Relaxed structures: Ag

Films of Ag with (0001) faces were cut to different thicknesses. Each has the bulk's composition, and bare surfaces. The in-plane lattice was held at the bulk's, and all atoms relaxed.

The (0001) surface of Ag (P63/mmc), 16.3 Å film, relaxed in PBEsol (ABINIT):
7
Lattice="2.8747 0 0 -1.4373 2.4896 0 0 0 27.002" pbc="T T F"
Ag 1.437 0.83 6.511
Ag 0 0 8.838
Ag 0 1.66 11.164
Ag 0 0 13.501
Ag 1.437 0.83 15.838
Ag 0 0 18.164
Ag 0 1.66 20.491
